Relaxed structures: TaNb2VO10

A uniaxial stress strained TaNb2VO10 along [100]. Positive strain is tensile. Indices refer to the conventional cell of the ordered crystal (Pm). The atoms and the rest of the lattice relaxed, so that the only stress is the imposed one.

TaNb2VO10 (Pm), relaxed in r2SCAN+D3(BJ) (VASP):
{"group": "Pm", "cell": {"a": 6.566, "b": 3.749, "c": 6.752, "beta": 90.3}, "sites": [["Nb", "1a", 0.2044, 0, 0.0924], ["Nb", "1a", 0.7421, 0, 0.3129], ["O", "1a", 0.0396, 0, 0.3164], ["O", "1a", 0.2482, 0, 0.7825], ["O", "1a", 0.461, 0, 0.1825], ["O", "1a", 0.6858, 0, 0.562], ["O", "1a", 0.8513, 0, 0.9622], ["O", "1b", 0.1382, 0.5, 0.026], ["O", "1b", 0.3291, 0.5, 0.4758], ["O", "1b", 0.523, 0.5, 0.8275], ["O", "1b", 0.7497, 0.5, 0.2033], ["O", "1b", 0.9786, 0.5, 0.6719], ["Ta", "1b", 0.7923, 0.5, 0.8857], ["V", "1b", 0.2568, 0.5, 0.6988]]}

TaNb2VO10 (Pm), relaxed in PBE+D3(BJ) (VASP):
{"group": "Pm", "cell": {"a": 6.591, "b": 3.771, "c": 6.947, "beta": 90.09}, "sites": [["Nb", "1a", 0.2039, 0, 0.0907], ["Nb", "1a", 0.7414, 0, 0.3067], ["O", "1a", 0.0394, 0, 0.3099], ["O", "1a", 0.2498, 0, 0.7875], ["O", "1a", 0.4588, 0, 0.1815], ["O", "1a", 0.6845, 0, 0.5486], ["O", "1a", 0.8516, 0, 0.9617], ["O", "1b", 0.1394, 0.5, 0.028], ["O", "1b", 0.3254, 0.5, 0.4853], ["O", "1b", 0.5278, 0.5, 0.8245], ["O", "1b", 0.7483, 0.5, 0.2003], ["O", "1b", 0.9781, 0.5, 0.6803], ["Ta", "1b", 0.7943, 0.5, 0.891], ["V", "1b", 0.2573, 0.5, 0.7039]]}

TaNb2VO10 (Pm), -1.5% uniaxial strain along [100], relaxed in r2SCAN+D3(BJ) (VASP):
{"group": "Pm", "cell": {"a": 6.468, "b": 3.763, "c": 6.808, "beta": 90.2}, "sites": [["Nb", "1a", 0.204, 0, 0.9126], ["Nb", "1a", 0.7412, 0, 0.6848], ["O", "1a", 0.0426, 0, 0.6852], ["O", "1a", 0.2483, 0, 0.2202], ["O", "1a", 0.4623, 0, 0.8219], ["O", "1a", 0.681, 0, 0.4386], ["O", "1a", 0.8519, 0, 0.0361], ["O", "1b", 0.1367, 0.5, 0.976], ["O", "1b", 0.333, 0.5, 0.5238], ["O", "1b", 0.522, 0.5, 0.1699], ["O", "1b", 0.7496, 0.5, 0.7933], ["O", "1b", 0.976, 0.5, 0.3264], ["Ta", "1b", 0.7935, 0.5, 0.1084], ["V", "1b", 0.2579, 0.5, 0.3027]]}

TaNb2VO10 (Pm), -1.5% uniaxial strain along [100], relaxed in PBE+D3(BJ) (VASP):
{"group": "Pm", "cell": {"a": 6.493, "b": 3.784, "c": 7.001, "beta": 90.32}, "sites": [["Nb", "1a", 0.2037, 0, 0.914], ["Nb", "1a", 0.7412, 0, 0.6911], ["O", "1a", 0.0429, 0, 0.6914], ["O", "1a", 0.2495, 0, 0.2152], ["O", "1a", 0.4608, 0, 0.8232], ["O", "1a", 0.6804, 0, 0.4517], ["O", "1a", 0.8522, 0, 0.0364], ["O", "1b", 0.1381, 0.5, 0.9739], ["O", "1b", 0.3283, 0.5, 0.5146], ["O", "1b", 0.5263, 0.5, 0.1728], ["O", "1b", 0.7485, 0.5, 0.7963], ["O", "1b", 0.975, 0.5, 0.3183], ["Ta", "1b", 0.7951, 0.5, 0.1037], ["V", "1b", 0.2578, 0.5, 0.2976]]}

TaNb2VO10 (Pm), -0.75% uniaxial strain along [100], relaxed in r2SCAN+D3(BJ) (VASP):
{"group": "Pm", "cell": {"a": 6.517, "b": 3.756, "c": 6.78, "beta": 90.07}, "sites": [["Nb", "1a", 0.2041, 0, 0.0899], ["Nb", "1a", 0.7417, 0, 0.3141], ["O", "1a", 0.0412, 0, 0.3157], ["O", "1a", 0.2482, 0, 0.7812], ["O", "1a", 0.4616, 0, 0.1802], ["O", "1a", 0.6832, 0, 0.5617], ["O", "1a", 0.8516, 0, 0.9631], ["O", "1b", 0.1373, 0.5, 0.025], ["O", "1b", 0.331, 0.5, 0.476], ["O", "1b", 0.5225, 0.5, 0.8288], ["O", "1b", 0.7497, 0.5, 0.205], ["O", "1b", 0.9773, 0.5, 0.6727], ["Ta", "1b", 0.793, 0.5, 0.8886], ["V", "1b", 0.2574, 0.5, 0.698]]}

TaNb2VO10 (Pm), -0.75% uniaxial strain along [100], relaxed in PBE+D3(BJ) (VASP):
{"group": "Pm", "cell": {"a": 6.542, "b": 3.778, "c": 6.974, "beta": 90.11}, "sites": [["Nb", "1a", 0.2037, 0, 0.9117], ["Nb", "1a", 0.7413, 0, 0.6922], ["O", "1a", 0.0412, 0, 0.6907], ["O", "1a", 0.2497, 0, 0.2138], ["O", "1a", 0.4598, 0, 0.8209], ["O", "1a", 0.6824, 0, 0.4516], ["O", "1a", 0.852, 0, 0.0373], ["O", "1b", 0.1386, 0.5, 0.973], ["O", "1b", 0.3269, 0.5, 0.5146], ["O", "1b", 0.5271, 0.5, 0.1741], ["O", "1b", 0.7484, 0.5, 0.798], ["O", "1b", 0.9765, 0.5, 0.319], ["Ta", "1b", 0.7948, 0.5, 0.1063], ["V", "1b", 0.2576, 0.5, 0.2968]]}

TaNb2VO10 (Pm), +0.75% uniaxial strain along [100], relaxed in r2SCAN+D3(BJ) (VASP):
{"group": "Pm", "cell": {"a": 6.616, "b": 3.741, "c": 6.722, "beta": 90.57}, "sites": [["Nb", "1a", 0.2051, 0, 0.0951], ["Nb", "1a", 0.7429, 0, 0.3118], ["O", "1a", 0.0384, 0, 0.3172], ["O", "1a", 0.248, 0, 0.784], ["O", "1a", 0.4609, 0, 0.1847], ["O", "1a", 0.6882, 0, 0.5626], ["O", "1a", 0.8507, 0, 0.9613], ["O", "1b", 0.1393, 0.5, 0.0272], ["O", "1b", 0.3266, 0.5, 0.4753], ["O", "1b", 0.5231, 0.5, 0.8261], ["O", "1b", 0.7499, 0.5, 0.2016], ["O", "1b", 0.9797, 0.5, 0.6712], ["Ta", "1b", 0.7912, 0.5, 0.8825], ["V", "1b", 0.2558, 0.5, 0.6994]]}

TaNb2VO10 (Pm), +0.75% uniaxial strain along [100], relaxed in PBE+D3(BJ) (VASP):
{"group": "Pm", "cell": {"a": 6.641, "b": 3.765, "c": 6.92, "beta": 90.29}, "sites": [["Nb", "1a", 0.2045, 0, 0.0931], ["Nb", "1a", 0.7418, 0, 0.3057], ["O", "1a", 0.0378, 0, 0.3104], ["O", "1a", 0.2499, 0, 0.7888], ["O", "1a", 0.4582, 0, 0.184], ["O", "1a", 0.6869, 0, 0.549], ["O", "1a", 0.851, 0, 0.9607], ["O", "1b", 0.1405, 0.5, 0.0291], ["O", "1b", 0.3236, 0.5, 0.485], ["O", "1b", 0.5282, 0.5, 0.8231], ["O", "1b", 0.7482, 0.5, 0.1986], ["O", "1b", 0.9794, 0.5, 0.6798], ["Ta", "1b", 0.7935, 0.5, 0.8882], ["V", "1b", 0.2566, 0.5, 0.7045]]}

TaNb2VO10 (Pm), +1.5% uniaxial strain along [100], relaxed in r2SCAN+D3(BJ) (VASP):
{"group": "Pm", "cell": {"a": 6.665, "b": 3.733, "c": 6.692, "beta": 90.79}, "sites": [["Nb", "1a", 0.2061, 0, 0.0977], ["Nb", "1a", 0.7437, 0, 0.3108], ["O", "1a", 0.0371, 0, 0.3179], ["O", "1a", 0.2479, 0, 0.7855], ["O", "1a", 0.461, 0, 0.187], ["O", "1a", 0.6909, 0, 0.5633], ["O", "1a", 0.8498, 0, 0.9604], ["O", "1b", 0.1409, 0.5, 0.0286], ["O", "1b", 0.3241, 0.5, 0.4747], ["O", "1b", 0.5231, 0.5, 0.8246], ["O", "1b", 0.75, 0.5, 0.1998], ["O", "1b", 0.9809, 0.5, 0.6706], ["Ta", "1b", 0.7899, 0.5, 0.8793], ["V", "1b", 0.2548, 0.5, 0.6999]]}

TaNb2VO10 (Pm), +1.5% uniaxial strain along [100], relaxed in PBE+D3(BJ) (VASP):
{"group": "Pm", "cell": {"a": 6.69, "b": 3.758, "c": 6.891, "beta": 90.46}, "sites": [["Nb", "1a", 0.2053, 0, 0.0955], ["Nb", "1a", 0.7423, 0, 0.3047], ["O", "1a", 0.0364, 0, 0.3108], ["O", "1a", 0.2499, 0, 0.7902], ["O", "1a", 0.458, 0, 0.1864], ["O", "1a", 0.6895, 0, 0.5495], ["O", "1a", 0.8501, 0, 0.9596], ["O", "1b", 0.142, 0.5, 0.0304], ["O", "1b", 0.3216, 0.5, 0.4846], ["O", "1b", 0.5283, 0.5, 0.8216], ["O", "1b", 0.7482, 0.5, 0.1969], ["O", "1b", 0.9806, 0.5, 0.6793], ["Ta", "1b", 0.7923, 0.5, 0.8855], ["V", "1b", 0.2557, 0.5, 0.7051]]}

TaNb2VO10 (Pm), +1.5% uniaxial strain along [100], other dimensions held, relaxed in r2SCAN+D3(BJ) (VASP):
{"group": "Pm", "cell": {"a": 6.665, "b": 3.748, "c": 6.753, "beta": 90.33}, "sites": [["Nb", "1a", 0.206, 0, 0.0959], ["Nb", "1a", 0.7421, 0, 0.3085], ["O", "1a", 0.0358, 0, 0.3144], ["O", "1a", 0.2491, 0, 0.7866], ["O", "1a", 0.4595, 0, 0.1862], ["O", "1a", 0.6896, 0, 0.5584], ["O", "1a", 0.8491, 0, 0.9599], ["O", "1b", 0.1422, 0.5, 0.0287], ["O", "1b", 0.3247, 0.5, 0.4785], ["O", "1b", 0.5251, 0.5, 0.824], ["O", "1b", 0.749, 0.5, 0.199], ["O", "1b", 0.9817, 0.5, 0.6748], ["Ta", "1b", 0.7904, 0.5, 0.8827], ["V", "1b", 0.2557, 0.5, 0.7022]]}

TaNb2VO10 (Pm), +1.5% uniaxial strain along [100], other dimensions held, relaxed in PBE+D3(BJ) (VASP):
{"group": "Pm", "cell": {"a": 6.69, "b": 3.771, "c": 6.948, "beta": 90.09}, "sites": [["Nb", "1a", 0.2054, 0, 0.094], ["Nb", "1a", 0.741, 0, 0.3026], ["O", "1a", 0.0353, 0, 0.3078], ["O", "1a", 0.2508, 0, 0.7912], ["O", "1a", 0.4569, 0, 0.1855], ["O", "1a", 0.6883, 0, 0.5453], ["O", "1a", 0.8494, 0, 0.9594], ["O", "1b", 0.1431, 0.5, 0.0304], ["O", "1b", 0.322, 0.5, 0.488], ["O", "1b", 0.5299, 0.5, 0.8215], ["O", "1b", 0.7473, 0.5, 0.1962], ["O", "1b", 0.9814, 0.5, 0.6829], ["Ta", "1b", 0.7926, 0.5, 0.8881], ["V", "1b", 0.2565, 0.5, 0.7071]]}
